Relaxed structures: Fe5Pt3PdNi

Films of Fe5Pt3PdNi with (110) faces were cut to different thicknesses. Each has the bulk's composition, and bare surfaces. The in-plane lattice was held at the bulk's, and all atoms relaxed.

Fe5Pt3PdNi (P4mm), spin-polarized, relaxed in r2SCAN:
{"group": "P4mm", "cell": {"a": 2.704, "c": 18.288}, "sites": [["Fe", "1a", 0, 0, 0.0054], ["Fe", "1a", 0, 0, 0.2102], ["Fe", "1a", 0, 0, 0.3895], ["Fe", "1a", 0, 0, 0.5949], ["Fe", "1a", 0, 0, 0.8001], ["Ni", "1b", 0.5, 0.5, 0.2998], ["Pd", "1b", 0.5, 0.5, 0.9028], ["Pt", "1b", 0.5, 0.5, 0.108], ["Pt", "1b", 0.5, 0.5, 0.4916], ["Pt", "1b", 0.5, 0.5, 0.6977]]}

The (110) surface of Fe5Pt3PdNi (P4mm), 3.8 Å film, spin-polarized, relaxed in PBEsol:
20
Lattice="18.2598 0 0 0 3.7569 0 0 0 14.8764" pbc="T T F"
Pd 1.788 0 6.498
Pt 5.549 0 6.493
Pt 9.249 0 6.493
Pt 16.294 0 6.491
Fe 3.7 1.878 6.623
Fe 7.396 1.878 6.581
Fe 11.093 1.878 6.592
Fe 14.448 1.878 6.591
Fe 18.143 1.878 6.62
Ni 12.769 0 6.656
Ni 12.769 1.878 8.221
Fe 3.7 0 8.253
Fe 7.396 0 8.296
Fe 11.093 0 8.284
Fe 14.448 0 8.285
Fe 18.143 0 8.256
Pd 1.788 1.878 8.378
Pt 5.549 1.878 8.384
Pt 9.249 1.878 8.384
Pt 16.294 1.878 8.385

The (110) surface of Fe5Pt3PdNi (P4mm), 3.8 Å film, spin-polarized, relaxed in r2SCAN:
20
Lattice="18.2895 0 0 0 3.824 0 0 0 14.8764" pbc="T T F"
Fe 11.243 1.912 6.348
Fe 14.317 1.912 6.374
Pd 1.73 0 6.524
Pt 5.626 0 6.504
Pt 9.533 0 6.488
Pt 16.068 0 6.487
Fe 3.776 1.912 6.595
Fe 7.563 1.912 6.587
Fe 17.98 1.912 6.622
Ni 12.755 0 6.65
Ni 12.755 1.912 8.226
Fe 3.776 0 8.282
Fe 7.563 0 8.289
Fe 17.98 0 8.254
Pd 1.73 1.912 8.352
Pt 5.626 1.912 8.373
Pt 9.533 1.912 8.388
Pt 16.068 1.912 8.389
Fe 11.243 0 8.529
Fe 14.317 0 8.502

The (110) surface of Fe5Pt3PdNi (P4mm), 5.6 Å film, spin-polarized, relaxed in PBEsol:
30
Lattice="18.2598 0 0 0 3.7569 0 0 0 16.7528" pbc="T T F"
Pd 1.792 0 6.473
Pt 5.523 0 6.491
Pt 9.247 0 6.479
Pt 16.316 0 6.486
Fe 7.382 1.878 6.513
Fe 3.703 1.878 6.584
Fe 11.147 1.878 6.603
Fe 14.401 1.878 6.595
Fe 18.146 1.878 6.59
Ni 12.773 0 6.74
Fe 3.653 0 8.376
Fe 7.387 0 8.376
Fe 11.063 0 8.376
Fe 14.482 0 8.376
Fe 18.194 0 8.376
Pd 1.795 1.878 8.376
Pt 5.546 1.878 8.376
Pt 9.228 1.878 8.376
Ni 12.774 1.878 8.376
Pt 16.304 1.878 8.376
Ni 12.773 0 10.013
Fe 11.147 1.878 10.15
Fe 3.703 1.878 10.169
Fe 7.382 1.878 10.24
Fe 14.401 1.878 10.158
Fe 18.146 1.878 10.163
Pd 1.792 0 10.28
Pt 5.523 0 10.262
Pt 9.247 0 10.274
Pt 16.316 0 10.267

The (110) surface of Fe5Pt3PdNi (P4mm), 5.6 Å film, spin-polarized, relaxed in r2SCAN:
30
Lattice="18.2895 0 0 0 3.824 0 0 0 16.7528" pbc="T T F"
Fe 14.388 1.912 6.316
Fe 7.399 1.912 6.357
Pd 1.775 0 6.463
Pt 5.569 0 6.477
Pt 9.275 0 6.467
Pt 16.256 0 6.47
Fe 3.789 1.912 6.519
Fe 11.221 1.912 6.584
Fe 18.074 1.912 6.571
Ni 12.843 0 6.681
Fe 3.656 0 8.376
Fe 7.427 0 8.376
Fe 11.118 0 8.376
Fe 14.474 0 8.376
Fe 18.181 0 8.376
Pd 1.791 1.912 8.376
Pt 5.586 1.912 8.376
Pt 9.239 1.912 8.376
Ni 12.932 1.912 8.376
Pt 16.195 1.912 8.376
Ni 12.843 0 10.072
Fe 3.789 1.912 10.233
Fe 11.221 1.912 10.169
Fe 18.074 1.912 10.182
Pd 1.775 0 10.29
Pt 5.569 0 10.275
Pt 9.275 0 10.286
Pt 16.256 0 10.283
Fe 7.399 1.912 10.396
Fe 14.388 1.912 10.437

The (110) surface of Fe5Pt3PdNi (P4mm), 7.5 Å film, spin-polarized, relaxed in PBEsol:
40
Lattice="18.2598 0 0 0 3.7569 0 0 0 18.6292" pbc="T T F"
Pd 1.797 0 6.432
Pt 5.496 0 6.479
Pt 9.291 0 6.482
Pt 16.295 0 6.486
Fe 7.366 1.878 6.515
Fe 3.693 1.878 6.562
Fe 18.146 1.878 6.553
Fe 11.19 1.878 6.652
Fe 14.378 1.878 6.654
Ni 12.78 0 6.783
Fe 3.634 0 8.34
Fe 7.371 0 8.306
Fe 18.211 0 8.312
Pd 1.787 1.878 8.344
Fe 11.079 0 8.409
Fe 14.485 0 8.406
Pt 5.514 1.878 8.372
Pt 9.206 1.878 8.355
Pt 16.357 1.878 8.364
Ni 12.782 1.878 8.466
Ni 12.782 0 10.164
Fe 11.079 1.878 10.221
Fe 14.485 1.878 10.224
Pd 1.787 0 10.286
Pt 5.514 0 10.257
Pt 9.206 0 10.275
Pt 16.357 0 10.265
Fe 3.634 1.878 10.289
Fe 7.371 1.878 10.323
Fe 18.211 1.878 10.317
Ni 12.78 1.878 11.846
Fe 11.19 0 11.977
Fe 14.378 0 11.975
Fe 3.693 0 12.067
Fe 7.366 0 12.114
Fe 18.146 0 12.076
Pt 9.291 1.878 12.148
Pt 16.295 1.878 12.144
Pd 1.797 1.878 12.197
Pt 5.496 1.878 12.15

The (110) surface of Fe5Pt3PdNi (P4mm), 7.5 Å film, spin-polarized, relaxed in r2SCAN:
40
Lattice="18.2895 0 0 0 3.824 0 0 0 18.6292" pbc="T T F"
Fe 7.375 1.912 6.334
Pd 1.81 0 6.411
Pt 5.561 0 6.446
Pt 9.318 0 6.441
Pt 16.28 0 6.463
Fe 3.784 1.912 6.493
Fe 11.213 1.912 6.512
Fe 14.358 1.912 6.513
Fe 18.107 1.912 6.498
Ni 12.787 0 6.747
Fe 3.664 0 8.333
Fe 7.41 0 8.312
Fe 18.227 0 8.313
Pd 1.799 1.912 8.319
Pt 9.225 1.912 8.324
Fe 11.087 0 8.408
Fe 14.478 0 8.4
Pt 5.563 1.912 8.354
Ni 12.789 1.912 8.421
Pt 16.347 1.912 8.353
Ni 12.789 0 10.208
Fe 11.087 1.912 10.221
Fe 14.478 1.912 10.229
Pd 1.799 0 10.31
Pt 5.563 0 10.275
Pt 9.225 0 10.305
Pt 16.347 0 10.276
Fe 3.664 1.912 10.296
Fe 7.41 1.912 10.317
Fe 18.227 1.912 10.316
Ni 12.787 1.912 11.882
Fe 3.784 0 12.137
Fe 11.213 0 12.117
Fe 14.358 0 12.116
Fe 18.107 0 12.131
Pd 1.81 1.912 12.218
Pt 5.561 1.912 12.183
Pt 9.318 1.912 12.188
Pt 16.28 1.912 12.166
Fe 7.375 0 12.296
